Relaxed structures: Ba2Pt4NiGe3

One point defect at a time was put into Ba2Pt4NiGe3: Ge vacancy (4-fold site); Pt vacancy (site 2 of 3). The perfect cell has 30 atoms. Its lattice was held, and the atoms relaxed.

Ba2Pt4NiGe3 (P-4m2), relaxed in r2SCAN:
{"group": "P-4m2", "cell": {"a": 4.45, "c": 10.263}, "sites": [["Ba", "2g", 0, 0.5, 0.7583], ["Ge", "1b", 0.5, 0.5, 0], ["Ge", "2g", 0, 0.5, 0.3773], ["Ni", "1a", 0, 0, 0], ["Pt", "1c", 0.5, 0.5, 0.5], ["Pt", "1d", 0, 0, 0.5], ["Pt", "2g", 0, 0.5, 0.1224]]}

Ba2Pt4NiGe3 (P-4m2), relaxed in PBEsol:
{"group": "P-4m2", "cell": {"a": 4.397, "c": 10.232}, "sites": [["Ba", "2g", 0, 0.5, 0.7588], ["Ge", "1b", 0.5, 0.5, 0], ["Ge", "2g", 0, 0.5, 0.3746], ["Ni", "1a", 0, 0, 0], ["Pt", "1c", 0.5, 0.5, 0.5], ["Pt", "1d", 0, 0, 0.5], ["Pt", "2g", 0, 0.5, 0.1242]]}

A neutral Ge vacancy (4-fold site) in Ba2Pt4NiGe3 (P-4m2), 30-atom cell, relaxed in r2SCAN:
{"group": "C222", "cell": {"a": 6.294, "b": 18.881, "c": 10.263}, "sites": [["Ba", "4k", 0.25, 0.25, 0.7571], ["Ba", "8l", 0.2313, 0.4212, 0.2282], ["Ge", "4g", 0, 0.1695, 0], ["Ge", "4k", 0.25, 0.25, 0.3735], ["Ge", "8l", 0.2359, 0.0845, 0.6187], ["Ni", "2a", 0, 0, 0], ["Ni", "4g", 0, 0.3361, 0], ["Pt", "2c", 0, 0.5, 0.5], ["Pt", "2d", 0, 0, 0.5], ["Pt", "4h", 0, 0.1739, 0.5], ["Pt", "4h", 0, 0.3391, 0.5], ["Pt", "4k", 0.25, 0.25, 0.1215], ["Pt", "8l", 0.2273, 0.089, 0.8667]]}

A neutral Ge vacancy (4-fold site) in Ba2Pt4NiGe3 (P-4m2), 30-atom cell, relaxed in PBEsol:
{"group": "C222", "cell": {"a": 6.218, "b": 18.653, "c": 10.232}, "sites": [["Ba", "4k", 0.25, 0.25, 0.756], ["Ba", "8l", 0.2337, 0.4208, 0.2274], ["Ge", "4g", 0, 0.1704, 0], ["Ge", "4k", 0.25, 0.25, 0.3745], ["Ge", "8l", 0.2405, 0.0833, 0.6232], ["Ni", "2a", 0, 0, 0], ["Ni", "4g", 0, 0.3346, 0], ["Pt", "2c", 0, 0.5, 0.5], ["Pt", "2d", 0, 0, 0.5], ["Pt", "4h", 0, 0.1697, 0.5], ["Pt", "4h", 0, 0.3376, 0.5], ["Pt", "4k", 0.25, 0.25, 0.1258], ["Pt", "8l", 0.2315, 0.0884, 0.8693]]}

A neutral Pt vacancy (site 2 of 3) in Ba2Pt4NiGe3 (P-4m2), 30-atom cell, relaxed in r2SCAN:
{"group": "C222", "cell": {"a": 6.294, "b": 18.881, "c": 10.263}, "sites": [["Ba", "4k", 0.25, 0.25, 0.7672], ["Ba", "8l", 0.243, 0.081, 0.2511], ["Ge", "2b", 0, 0.5, 0], ["Ge", "4g", 0, 0.1607, 0], ["Ge", "4k", 0.25, 0.25, 0.3653], ["Ge", "8l", 0.24, 0.4117, 0.6139], ["Ni", "2a", 0, 0, 0], ["Ni", "4g", 0, 0.3395, 0], ["Pt", "2c", 0, 0.5, 0.5], ["Pt", "4h", 0, 0.1676, 0.5], ["Pt", "4h", 0, 0.3229, 0.5], ["Pt", "4k", 0.25, 0.25, 0.1113], ["Pt", "8l", 0.2485, 0.4185, 0.8696]]}

A neutral Pt vacancy (site 2 of 3) in Ba2Pt4NiGe3 (P-4m2), 30-atom cell, relaxed in PBEsol:
{"group": "C222", "cell": {"a": 6.218, "b": 18.653, "c": 10.232}, "sites": [["Ba", "4k", 0.25, 0.25, 0.7685], ["Ba", "8l", 0.2464, 0.0818, 0.2502], ["Ge", "2b", 0, 0.5, 0], ["Ge", "4g", 0, 0.1599, 0], ["Ge", "4k", 0.25, 0.25, 0.3617], ["Ge", "8l", 0.2468, 0.4126, 0.6153], ["Ni", "2a", 0, 0, 0], ["Ni", "4g", 0, 0.3418, 0], ["Pt", "2c", 0, 0.5, 0.5], ["Pt", "4h", 0, 0.1708, 0.5], ["Pt", "4h", 0, 0.3257, 0.5], ["Pt", "4k", 0.25, 0.25, 0.1105], ["Pt", "8l", 0.2498, 0.0808, 0.8661]]}
